Relaxed structures: Pt2Pd3

One point defect at a time was put into Pt2Pd3: Pd vacancy (next to 4 Pd and 8 Pt); Pd vacancy (next to 8 Pd and 4 Pt); Pt vacancy. The perfect cell has 25 atoms. Its lattice was held, and the atoms relaxed.

A neutral Pd vacancy (next to 4 Pd and 8 Pt) in Pt2Pd3 (I4/mmm), 25-atom cell, relaxed in r2SCAN:
{"group": "I4/m", "cell": {"a": 6.191, "c": 19.597}, "sites": [["Pd", "4e", 0, 0, 0.2005], ["Pd", "8h", 0.1139, 0.3045, 0.5], ["Pd", "16i", 0.1028, 0.3, 0.3011], ["Pt", "4e", 0, 0, 0.4026], ["Pt", "16i", 0.0958, 0.2963, 0.098]]}

A neutral Pd vacancy (next to 4 Pd and 8 Pt) in Pt2Pd3 (I4/mmm), 25-atom cell, relaxed in PBEsol:
{"group": "I4/m", "cell": {"a": 6.144, "c": 19.473}, "sites": [["Pd", "4e", 0, 0, 0.2], ["Pd", "8h", 0.112, 0.3045, 0.5], ["Pd", "16i", 0.1021, 0.2999, 0.3009], ["Pt", "4e", 0, 0, 0.4023], ["Pt", "16i", 0.0968, 0.2966, 0.0981]]}

A neutral Pd vacancy (next to 8 Pd and 4 Pt) in Pt2Pd3 (I4/mmm), 25-atom cell, relaxed in r2SCAN:
{"group": "I4", "cell": {"a": 6.191, "c": 19.597}, "sites": [["Pd", "2a", 0, 0, 0.0002], ["Pd", "2a", 0, 0, 0.2028], ["Pd", "8c", 0.0975, 0.298, 0.7021], ["Pd", "8c", 0.1029, 0.2999, 0.4989], ["Pd", "8c", 0.1112, 0.3041, 0.3001], ["Pt", "2a", 0, 0, 0.3979], ["Pt", "2a", 0, 0, 0.6001], ["Pt", "8c", 0.0961, 0.2961, 0.8979], ["Pt", "8c", 0.1023, 0.3001, 0.1008]]}

A neutral Pd vacancy (next to 8 Pd and 4 Pt) in Pt2Pd3 (I4/mmm), 25-atom cell, relaxed in PBEsol:
{"group": "I4", "cell": {"a": 6.144, "c": 19.473}, "sites": [["Pd", "2a", 0, 0, 0.2024], ["Pd", "2a", 0, 0, 0.9998], ["Pd", "8c", 0.098, 0.2979, 0.702], ["Pd", "8c", 0.1022, 0.2999, 0.4991], ["Pd", "8c", 0.1094, 0.3039, 0.3001], ["Pt", "2a", 0, 0, 0.3981], ["Pt", "2a", 0, 0, 0.6004], ["Pt", "8c", 0.0969, 0.2964, 0.8979], ["Pt", "8c", 0.1019, 0.3, 0.1008]]}

A neutral Pt vacancy in Pt2Pd3 (I4/mmm), 25-atom cell, relaxed in r2SCAN:
{"group": "I4", "cell": {"a": 6.191, "c": 19.597}, "sites": [["Pd", "2a", 0, 0, 0.0009], ["Pd", "2a", 0, 0, 0.1991], ["Pd", "2a", 0, 0, 0.7991], ["Pd", "8c", 0.0989, 0.2957, 0.6971], ["Pd", "8c", 0.0992, 0.2962, 0.5029], ["Pd", "8c", 0.1024, 0.3007, 0.2992], ["Pt", "2a", 0, 0, 0.4013], ["Pt", "8c", 0.0981, 0.3039, 0.0999], ["Pt", "8c", 0.1034, 0.3005, 0.9008]]}

A neutral Pt vacancy in Pt2Pd3 (I4/mmm), 25-atom cell, relaxed in PBEsol:
{"group": "I4", "cell": {"a": 6.144, "c": 19.473}, "sites": [["Pd", "2a", 0, 0, 0.0008], ["Pd", "2a", 0, 0, 0.1992], ["Pd", "2a", 0, 0, 0.7991], ["Pd", "8c", 0.0987, 0.296, 0.6974], ["Pd", "8c", 0.099, 0.2963, 0.5027], ["Pd", "8c", 0.1021, 0.3006, 0.2992], ["Pt", "2a", 0, 0, 0.4011], ["Pt", "8c", 0.0989, 0.3036, 0.1], ["Pt", "8c", 0.1028, 0.3004, 0.9006]]}
